Relaxed structures: Cu2ZnGeS4

The Cu and Zn atoms of Cu2ZnGeS4 were arranged in different patterns on the sites that they share. All patterns used one cell of 16 atoms with 6 of these sites, and the atoms and the lattice relaxed.

Cu2ZnGeS4 (Fmm2), relaxed in HSE06 (VASP):
{"group": "Fmm2", "cell": {"a": 7.488, "b": 7.496, "c": 10.721}, "sites": [["Cu", "8b", 0.25, 0.25, 0.2502], ["Ge", "4a", 0, 0, 0.4999], ["S", "8c", 0, 0.2394, 0.6245], ["S", "8d", 0.2397, 0, 0.3753], ["Zn", "4a", 0, 0, 0.0002]]}

Cu2ZnGeS4 (Fmm2), relaxed in PBEsol (VASP):
{"group": "Fmm2", "cell": {"a": 7.435, "b": 7.438, "c": 10.531}, "sites": [["Cu", "8b", 0.25, 0.25, 0.25], ["Ge", "4a", 0, 0, 0.5], ["S", "8c", 0, 0.2435, 0.6284], ["S", "8d", 0.2436, 0, 0.3715], ["Zn", "4a", 0, 0, 0]]}

Cu2ZnGeS4 (Aem2), relaxed in r2SCAN (VASP):
{"group": "Aem2", "cell": {"a": 7.508, "b": 7.514, "c": 10.522}, "sites": [["Cu", "4b", 0.5, 0, 0.4964], ["Cu", "4c", 0.2563, 0.25, 0.7491], ["Ge", "4c", 0.2574, 0.25, 0.2502], ["S", "4c", 0.0023, 0.25, 0.3711], ["S", "4c", 0.4949, 0.25, 0.375], ["S", "8d", 0.2557, 0.004, 0.1269], ["Zn", "4a", 0, 0, 0.0044]]}

Cu2ZnGeS4 (P1), relaxed in HSE06 (VASP):
16
Lattice="2.6609 2.6626 -5.3153 2.6652 2.6657 5.3191 5.3294 -5.3316 0.0006" pbc="T T T"
Cu 5.325 -2.685 -2.625
S 6.739 -1.396 -1.317
S 3.96 1.404 -1.303
Cu 5.329 -5.291 -0.01
Zn 5.338 -0.056 0.01
Ge 7.946 -2.683 0.069
S 6.687 -3.971 1.325
S 3.939 -1.4 1.334
S 9.27 -1.348 1.291
S 6.738 1.387 1.308
Cu 2.671 0.022 2.627
Cu 5.357 -2.661 2.655
Zn 5.285 2.671 2.661
S 6.614 -1.298 4.001
S 4.008 1.281 4.019
Ge 5.378 0.014 5.255

Cu2ZnGeS4 (P1), relaxed in PBEsol (VASP):
16
Lattice="2.6317 2.633 -5.2503 2.6353 2.6357 5.2534 5.2669 -5.2687 0.0004" pbc="T T T"
Cu 5.263 -2.651 -2.592
S 6.639 -1.358 -1.342
S 3.947 1.38 -1.317
Ge 2.688 -2.619 -0.068
Cu 5.265 -5.237 -0.004
Zn 5.277 -0.047 0.01
Ge 7.85 -2.651 0.069
S 6.571 -3.956 1.334
S 9.182 -1.283 1.29
S 6.656 1.341 1.319
S 3.919 -1.362 1.358
Cu 5.294 -2.632 2.628
Cu 2.638 0.023 2.594
Zn 5.226 2.643 2.625
S 6.577 -1.319 3.923
S 3.916 1.292 3.952

Cu2ZnGeS4 (P1), relaxed in r2SCAN (VASP):
16
Lattice="2.6455 2.647 -5.2831 2.651 2.6511 5.2878 5.2946 -5.2962 0.0007" pbc="T T T"
Cu 5.294 -2.661 -2.608
S 6.683 -1.369 -1.332
S 3.956 1.389 -1.313
Cu 5.296 -5.265 -0.006
Zn 5.303 -0.05 0.014
Ge 7.893 -2.664 0.069
S 6.621 -3.963 1.332
S 9.224 -1.308 1.293
S 6.693 1.36 1.317
S 3.927 -1.377 1.35
Cu 5.323 -2.64 2.643
Cu 2.655 0.027 2.614
Zn 5.255 2.659 2.644
S 6.6 -1.31 3.959
S 3.958 1.29 3.983
Ge 5.35 0.015 5.221
